Relaxed structures: VB3

One point defect at a time was put into VB3: B vacancy (7-fold site); B vacancy (3-fold site); V vacancy. The perfect cell has 24 atoms. Its lattice was held, and the atoms relaxed.

A neutral B vacancy (7-fold site) in VB3 (C2/m), 24-atom cell, relaxed in r2SCAN:
23
Lattice="-3.7937 -4.412 -0.0017 -3.7937 4.412 -0.0017 2.0452 0 -5.5231" pbc="T T T"
B -2.294 0 -4.866
B -2.269 -2.97 -4.795
B -2.269 2.97 -4.795
V -0.629 -1.466 -4.62
V -4.421 0 -4.629
V -0.629 1.466 -4.62
B -2.767 -1.457 -4.002
B 0.983 0 -4.03
B -2.767 1.457 -4.002
B -4.104 -1.554 -2.909
B -0.309 0 -2.867
B -4.104 1.554 -2.909
B -1.394 -1.487 -2.629
B -1.394 1.487 -2.629
B -2.792 -1.48 -1.54
B -6.613 0 -1.519
B -2.792 1.48 -1.54
V -4.907 -1.487 -0.909
V -1.143 0 -0.914
V -4.907 1.487 -0.909
B -3.26 -2.955 -0.676
B -3.286 0 -0.711
B -3.26 2.955 -0.676

A neutral B vacancy (7-fold site) in VB3 (C2/m), 24-atom cell, relaxed in PBEsol:
23
Lattice="-3.7822 -4.3937 0.0111 -3.7822 4.3937 0.0111 2.0578 0 -5.4992" pbc="T T T"
B -2.241 -2.956 -4.756
B -2.264 0 -4.828
B -2.241 2.956 -4.756
V -0.609 -1.458 -4.594
V -4.387 0 -4.6
V -0.609 1.458 -4.594
B -2.746 -1.449 -3.965
B 1.01 0 -3.982
B -2.746 1.449 -3.965
B -4.098 -1.528 -2.882
B -0.306 0 -2.851
B -4.098 1.528 -2.882
B -1.38 -1.481 -2.609
B -1.38 1.481 -2.609
B -2.78 -1.472 -1.527
B -6.576 0 -1.503
B -2.78 1.472 -1.527
V -4.892 -1.483 -0.883
V -1.137 0 -0.901
V -4.892 1.483 -0.883
B -3.252 -2.942 -0.669
B -3.277 0 -0.701
B -3.252 2.942 -0.669

A neutral B vacancy (3-fold site) in VB3 (C2/m), 24-atom cell, relaxed in r2SCAN:
23
Lattice="-3.7937 -4.412 -0.0017 -3.7937 4.412 -0.0017 2.0452 0 -5.5231" pbc="T T T"
B -2.28 -2.939 -4.848
B -2.28 2.939 -4.848
V -0.617 -1.483 -4.62
V -4.43 0 -4.613
V -0.617 1.483 -4.62
B -2.781 -1.488 -4.009
B 1.033 0 -3.983
B -2.781 1.488 -4.009
B -4.142 -1.459 -2.9
B -0.421 0 -2.94
B -4.142 1.459 -2.9
B -1.423 -1.458 -2.669
B -1.423 1.458 -2.669
B -5.16 0 -2.623
B -2.774 -1.47 -1.507
B -6.552 0 -1.515
B -2.774 1.47 -1.507
V -4.894 -1.455 -0.891
V -1.112 0 -0.912
V -4.894 1.455 -0.891
B -3.252 -2.948 -0.677
B -3.253 0 -0.652
B -3.252 2.948 -0.677

A neutral B vacancy (3-fold site) in VB3 (C2/m), 24-atom cell, relaxed in PBEsol:
23
Lattice="-3.7822 -4.3937 0.0111 -3.7822 4.3937 0.0111 2.0578 0 -5.4992" pbc="T T T"
B -2.253 -2.924 -4.806
B -2.253 2.924 -4.806
V -0.597 -1.479 -4.594
V -4.403 0 -4.576
V -0.597 1.479 -4.594
B -2.753 -1.465 -3.979
B 1.043 0 -3.959
B -2.753 1.465 -3.979
B -4.118 -1.452 -2.871
B -0.405 0 -2.919
B -4.118 1.452 -2.871
B -1.406 -1.454 -2.644
B -5.136 0 -2.589
B -1.406 1.454 -2.644
B -2.762 -1.462 -1.491
B -6.531 0 -1.493
B -2.762 1.462 -1.491
V -4.882 -1.452 -0.871
V -1.108 0 -0.899
V -4.882 1.452 -0.871
B -3.246 -2.935 -0.666
B -3.246 2.935 -0.666
B -3.249 0 -0.635

A neutral V vacancy in VB3 (C2/m), 24-atom cell, relaxed in r2SCAN:
23
Lattice="-3.7937 -4.412 -0.0017 -3.7937 4.412 -0.0017 2.0452 0 -5.5231" pbc="T T T"
B -2.341 0 -4.864
B -2.25 -2.945 -4.815
B -2.25 2.945 -4.815
V -0.623 -1.443 -4.63
V -0.623 1.443 -4.63
B -2.8 -1.459 -4.039
B 1.051 0 -3.965
B -2.8 1.459 -4.039
B -4.152 -1.466 -2.917
B -0.383 0 -2.896
B -4.152 1.466 -2.917
B -5.229 0 -2.699
B -1.38 -1.476 -2.625
B -1.38 1.476 -2.625
B -2.773 -1.469 -1.513
B -6.567 0 -1.519
B -2.773 1.469 -1.513
V -4.908 -1.452 -0.95
V -1.096 0 -0.88
V -4.908 1.452 -0.95
B -3.257 0 -0.67
B -3.242 -2.961 -0.619
B -3.242 2.961 -0.619

A neutral V vacancy in VB3 (C2/m), 24-atom cell, relaxed in PBEsol:
23
Lattice="-3.7822 -4.3937 0.0111 -3.7822 4.3937 0.0111 2.0578 0 -5.4992" pbc="T T T"
B -2.214 -2.94 -4.765
B -2.312 0 -4.828
B -2.214 2.94 -4.765
V -0.602 -1.437 -4.603
V -0.602 1.437 -4.603
B -2.775 -1.455 -4.004
B -2.775 1.455 -4.004
B 1.049 0 -3.94
B -4.136 -1.461 -2.893
B -0.376 0 -2.879
B -4.136 1.461 -2.893
B -5.2 0 -2.664
B -1.37 -1.469 -2.607
B -1.37 1.469 -2.607
B -2.761 -1.466 -1.501
B -6.544 0 -1.503
B -2.761 1.466 -1.501
V -4.89 -1.449 -0.923
V -1.091 0 -0.87
V -4.89 1.449 -0.923
B -3.249 0 -0.663
B -3.232 -2.951 -0.609
B -3.232 2.951 -0.609
